Computed properties of Sc2Ti2PSb (I4mm)

This crystal was built from Hf2Ti2BiSb (I4mm) by replacing Hf by Sc, then replacing Bi by P.

r2SCAN: meta-GGA DFT (VASP), gave the structure
HSE06: hybrid DFT (VASP), at the r2SCAN geometry
PBEsol: plane-wave DFT (VASP), relaxed for itself
SevenNet-l3i5: machine-learned potential, relaxed for itself

Computing times, on virtual CPUs of a shared Intel Xeon server
Method | k-points | One run
r2SCAN (VASP) | 9×9×9 | 2.1 min on 2 CPUs
PBEsol (VASP) | 9×9×9 | 99 s on 1 CPU
r2SCAN+rVV10 (VASP) | 9×9×9 | 4.1 min on 1 CPU
HSE06 (VASP) | 8×8×8 | 20 min on 16 CPUs
SevenNet-l3i5 | n/a | under 1 s on 1 CPU
One run is the wall time to compute the 6-atom cell from scratch, at fixed geometry with those k-points, plus any analysis of its bands, orbitals and charges, which differs between methods. HSE06 (VASP) takes its exact exchange from every second k-point along each axis.

The formation energy's elemental references include orthorhombic P. HSE06 tends to make a metal's bands too wide and its moments too large, so a GGA is often nearer to measurement. The density of states is a broadened average over interpolated bands, and can be 20% or more from the value at the Fermi level itself.

Property | r2SCAN | HSE06 | PBEsol | SevenNet-l3i5
Formation energy (eV/atom) | −0.968 | n/a | −0.940 | −0.870
Volume per atom (Å³) | 18.83 | n/a | 18.19 | 19.17
Bulk modulus (GPa) | n/a | n/a | n/a | 88
Density of states at E_F (states/eV per atom) | 0.95 | 0.64 | 1.01 | n/a

It has no band gap in r2SCAN, and the states at the Fermi level are mainly Ti d and Sc d. It has none in HSE06 either.

At 0 K, SevenNet-l3i5 finds a vibration that is very soft or unstable.

The crystal is tetragonal (I4mm). Its primitive cell in POSCAR format:
Sc2Ti2PSb
1.0
0 -3.8866 0
-3.8866 0 0
1.9433 -1.9433 -7.4775
Ti Sb Sc P
2 1 2 1
Direct
0.6861 0.8139 0.6278
0.1861 0.3139 0.6278
0.5445 0.4555 0.911
0.9898 0.0102 0.0203
0.347 0.653 0.306
0.8062 0.1938 0.3876